Tetragonal ScVCu2 from first principles

The starting structure is that of TiCu (P4/mmm), with Ti replaced by equal parts of Sc and V in one ordered arrangement.

Structure relaxed by PBEsol in the program VASP. Also run on that structure: LAK (VASP). Relaxed separately: the machine-learned potential PET-OMat-S.

Computing times, on virtual CPUs of a shared server
Method | k-points | One run
PBEsol (VASP) | 13×13×7 | 4.6 min on 1 CPU
LAK (VASP) | 13×13×7 | 6.6 min on 4 CPUs
PET-OMat-S | n/a | under 1 s on 1 CPU
One run is the wall time to compute the 4-atom cell from scratch, at fixed geometry with those k-points, plus any analysis of its bands, orbitals and charges, which differs between methods.

A machine-learned potential finds that this structure, once disturbed, distorts and gains at least 61 meV per atom. The density of states is a broadened average over interpolated bands, and can be 20% or more from the value at the Fermi level itself. The Fermi velocity is from interpolated bands, which at times puts it 10 to 20% too low. Bulk ScVCu2 was computed with parallel spins. At its relaxed geometry under PBEsol, the lower of two antiparallel starts ends within 15 meV per magnetic atom, so the true order is left open.

The crystal is tetragonal (P4/mmm). Its primitive cell in fractional coordinates:
a, b, c = 3.095, 3.095, 6.085 Å; α, β, γ = 90°, 90°, 90°
Sc 0.5 0.5 0
V 0.5 0.5 0.5
Cu 0 0 0.7153
Cu 0 0 0.2847

Formation energy (eV/atom): PBEsol gives 0.066, PET-OMat-S gives 0.050
Spin moment per atom (μB): PBEsol gives 0.38, LAK gives 0.45
Volume per atom (Å³): PBEsol gives 14.58, PET-OMat-S gives 15.15
Bulk modulus (GPa): PET-OMat-S gives 100
Density of states at E_F (states/eV per atom): PBEsol gives 1.00, LAK gives 0.74
Mean Fermi velocity (10⁵ m/s): PBEsol gives 2.5, LAK gives 3.6

It has no band gap in PBEsol.

At 0 K, PET-OMat-S finds it unstable, with imaginary vibration in a supercell of 16 atoms (down to 84i cm⁻¹). In PBEsol it is unstable against its elements.